Relaxed structures: Pt2CuAl6

One point defect at a time was put into Pt2CuAl6: Al vacancy (next to 6 Al and 4 Pt); Pt-on-Al antisite (next to 6 Al, 3 Cu and 1 Pt). The perfect cell has 36 atoms. Its lattice was held, and the atoms relaxed.

Pt2CuAl6 (P-3m1), relaxed in r2SCAN (VASP):
{"group": "P-3m1", "cell": {"a": 4.11, "c": 10.266}, "sites": [["Al", "2c", 0, 0, 0.2448], ["Al", "2d", "1/3", "2/3", 0.4212], ["Al", "2d", "1/3", "2/3", 0.921], ["Cu", "1a", 0, 0, 0], ["Pt", "2d", "1/3", "2/3", 0.6711]]}

Pt2CuAl6 (P-3m1), relaxed in PBEsol (VASP):
{"group": "P-3m1", "cell": {"a": 4.107, "c": 10.259}, "sites": [["Al", "2c", 0, 0, 0.2448], ["Al", "2d", "1/3", "2/3", 0.0791], ["Al", "2d", "1/3", "2/3", 0.5789], ["Cu", "1a", 0, 0, 0], ["Pt", "2d", "1/3", "2/3", 0.3289]]}

A neutral Al vacancy (next to 6 Al and 4 Pt) in Pt2CuAl6 (P-3m1), 36-atom cell, relaxed in r2SCAN (VASP):
{"group": "P3m1", "cell": {"a": 8.22, "c": 10.266}, "sites": [["Al", "1a", 0, 0, 0.0823], ["Al", "1b", "1/3", "2/3", 0.2427], ["Al", "1b", "1/3", "2/3", 0.7501], ["Al", "1c", "2/3", "1/3", 0.4204], ["Al", "1c", "2/3", "1/3", 0.9211], ["Al", "3d", 0.0022, 0.5011, 0.0789], ["Al", "3d", 0.165, 0.3299, 0.4224], ["Al", "3d", 0.1654, 0.3309, 0.9203], ["Al", "3d", 0.3316, 0.1658, 0.755], ["Al", "3d", 0.3339, 0.167, 0.2478], ["Al", "3d", 0.5016, 0.0031, 0.5774], ["Cu", "1b", "1/3", "2/3", 0.9943], ["Cu", "3d", 0.3328, 0.1664, 0.0024], ["Pt", "1a", 0, 0, 0.3286], ["Pt", "1c", "2/3", "1/3", 0.6721], ["Pt", "3d", 0.0004, 0.5002, 0.3285], ["Pt", "3d", 0.1687, 0.3374, 0.6706]]}

A neutral Al vacancy (next to 6 Al and 4 Pt) in Pt2CuAl6 (P-3m1), 36-atom cell, relaxed in PBEsol (VASP):
{"group": "P3m1", "cell": {"a": 8.214, "c": 10.259}, "sites": [["Al", "1a", 0, 0, 0.0815], ["Al", "1b", "1/3", "2/3", 0.2438], ["Al", "1b", "1/3", "2/3", 0.7511], ["Al", "1c", "2/3", "1/3", 0.4206], ["Al", "1c", "2/3", "1/3", 0.9207], ["Al", "3d", 0.0019, 0.501, 0.0792], ["Al", "3d", 0.1641, 0.3281, 0.4231], ["Al", "3d", 0.1657, 0.3313, 0.9204], ["Al", "3d", 0.3304, 0.1652, 0.7539], ["Al", "3d", 0.3343, 0.1672, 0.2472], ["Al", "3d", 0.5013, 0.0026, 0.5778], ["Cu", "1b", "1/3", "2/3", 0.9952], ["Cu", "3d", 0.333, 0.1665, 0.0017], ["Pt", "1a", 0, 0, 0.3274], ["Pt", "1c", "2/3", "1/3", 0.6721], ["Pt", "3d", 0.0005, 0.5002, 0.3289], ["Pt", "3d", 0.1688, 0.3376, 0.6708]]}

A neutral Pt-on-Al antisite (next to 6 Al, 3 Cu and 1 Pt) in Pt2CuAl6 (P-3m1), 36-atom cell, relaxed in r2SCAN (VASP):
{"group": "P3m1", "cell": {"a": 8.22, "c": 10.266}, "sites": [["Al", "1a", 0, 0, 0.5856], ["Al", "1b", "1/3", "2/3", 0.2434], ["Al", "1b", "1/3", "2/3", 0.7563], ["Al", "1c", "2/3", "1/3", 0.4188], ["Al", "1c", "2/3", "1/3", 0.9183], ["Al", "3d", 0.001, 0.5005, 0.5784], ["Al", "3d", 0.0026, 0.5013, 0.0794], ["Al", "3d", 0.1608, 0.3216, 0.9253], ["Al", "3d", 0.169, 0.3381, 0.4224], ["Al", "3d", 0.3215, 0.1607, 0.2403], ["Al", "3d", 0.3351, 0.1676, 0.7534], ["Cu", "1b", "1/3", "2/3", 0.9983], ["Cu", "3d", 0.3425, 0.1713, 0.9986], ["Pt", "1a", 0, 0, 0.0723], ["Pt", "1a", 0, 0, 0.3436], ["Pt", "1c", "2/3", "1/3", 0.6689], ["Pt", "3d", 0.1672, 0.3343, 0.673], ["Pt", "3d", 0.5006, 0.0011, 0.3273]]}

A neutral Pt-on-Al antisite (next to 6 Al, 3 Cu and 1 Pt) in Pt2CuAl6 (P-3m1), 36-atom cell, relaxed in PBEsol (VASP):
{"group": "P3m1", "cell": {"a": 8.214, "c": 10.259}, "sites": [["Al", "1a", 0, 0, 0.5865], ["Al", "1b", "1/3", "2/3", 0.2434], ["Al", "1b", "1/3", "2/3", 0.7571], ["Al", "1c", "2/3", "1/3", 0.4179], ["Al", "1c", "2/3", "1/3", 0.9178], ["Al", "3d", 0.0011, 0.5006, 0.5783], ["Al", "3d", 0.0023, 0.5012, 0.0792], ["Al", "3d", 0.1599, 0.3198, 0.926], ["Al", "3d", 0.1692, 0.3383, 0.4225], ["Al", "3d", 0.3193, 0.1597, 0.2393], ["Al", "3d", 0.3354, 0.1677, 0.7535], ["Cu", "1b", "1/3", "2/3", 0.9984], ["Cu", "3d", 0.3429, 0.1714, 0.9984], ["Pt", "1a", 0, 0, 0.0731], ["Pt", "1a", 0, 0, 0.3449], ["Pt", "1c", "2/3", "1/3", 0.6679], ["Pt", "3d", 0.1673, 0.3346, 0.6734], ["Pt", "3d", 0.5007, 0.0014, 0.3269]]}
